Relaxed structures: Rh2Te

One point defect at a time was put into Rh2Te: Te-on-Rh antisite (4-fold site); Te vacancy (site 1 of 2); Te vacancy (site 2 of 2). The perfect cell has 27 atoms. Its lattice was held, and the atoms relaxed.

Rh2Te (P31m), relaxed in r2SCAN:
{"group": "P31m", "cell": {"a": 6.814, "c": 3.74}, "sites": [["Rh", "3c", 0, 0.3872, 0], ["Rh", "3c", 0, 0.7334, 0.5001], ["Te", "1a", 0, 0, 0.0001], ["Te", "2b", "1/3", "2/3", 0.4999]]}

Rh2Te (started in P31m), relaxed in PBEsol:
{"group": "P-62m", "cell": {"a": 6.821, "c": 3.648}, "sites": [["Rh", "3f", 0, 0.7301, 0], ["Rh", "3g", 0, 0.3856, 0.5], ["Te", "1b", 0, 0, 0.5], ["Te", "2c", "1/3", "2/3", 0]]}

A neutral Te vacancy (site 1 of 2) in Rh2Te (P31m), 27-atom cell, relaxed in r2SCAN:
{"group": "R3m", "cell": {"a": 11.803, "c": 11.221}, "sites": [["Rh", "9b", 0.0816, 0.1631, 0.2104], ["Rh", "9b", 0.0848, 0.1696, 0.4593], ["Rh", "9b", 0.0851, 0.1702, 0.8277], ["Rh", "9b", 0.1935, 0.3869, 0.0065], ["Rh", "9b", 0.2068, 0.4137, 0.6716], ["Rh", "9b", 0.2073, 0.4146, 0.319], ["Te", "3a", 0, 0, 0.0169], ["Te", "3a", 0, 0, 0.6442], ["Te", "18c", 0.0002, 0.3326, 0.1704]]}

A neutral Te vacancy (site 1 of 2) in Rh2Te (P31m), 27-atom cell, relaxed in PBEsol:
{"group": "R3m", "cell": {"a": 11.814, "c": 10.944}, "sites": [["Rh", "9b", 0.0822, 0.1645, 0.2091], ["Rh", "9b", 0.085, 0.17, 0.8278], ["Rh", "9b", 0.0854, 0.1709, 0.4593], ["Rh", "9b", 0.1928, 0.3855, 0.0083], ["Rh", "9b", 0.2065, 0.413, 0.6717], ["Rh", "9b", 0.2078, 0.4156, 0.3183], ["Te", "3a", 0, 0, 0.0174], ["Te", "3a", 0, 0, 0.6429], ["Te", "18c", 0.0003, 0.3342, 0.5038]]}

A neutral Te vacancy (site 2 of 2) in Rh2Te (P31m), 27-atom cell, relaxed in r2SCAN:
{"group": "R3", "cell": {"a": 11.803, "c": 11.221}, "sites": [["Rh", "9b", 0.0495, 0.9039, 0.1695], ["Rh", "9b", 0.0775, 0.558, 0.1519], ["Rh", "9b", 0.0868, 0.5696, 0.4979], ["Rh", "9b", 0.1682, 0.0686, 0.6574], ["Rh", "9b", 0.1915, 0.4525, 0.6646], ["Rh", "9b", 0.2033, 0.4421, 0.0139], ["Te", "3a", 0, 0, 0.4679], ["Te", "3a", 0, 0, 0.8642], ["Te", "9b", 0.0052, 0.6813, 0.6584], ["Te", "9b", 0.0163, 0.3165, 0.1868]]}

A neutral Te vacancy (site 2 of 2) in Rh2Te (P31m), 27-atom cell, relaxed in PBEsol:
{"group": "R3", "cell": {"a": 11.814, "c": 10.944}, "sites": [["Rh", "9b", 0.0499, 0.9026, 0.507], ["Rh", "9b", 0.0737, 0.5529, 0.481], ["Rh", "9b", 0.0886, 0.5693, 0.8301], ["Rh", "9b", 0.1663, 0.0673, 0.9864], ["Rh", "9b", 0.1916, 0.453, 0.9988], ["Rh", "9b", 0.2028, 0.4367, 0.3536], ["Te", "3a", 0, 0, 0.1986], ["Te", "3a", 0, 0, 0.7939], ["Te", "9b", 0.0055, 0.683, 0.9881], ["Te", "9b", 0.0156, 0.3145, 0.5243]]}
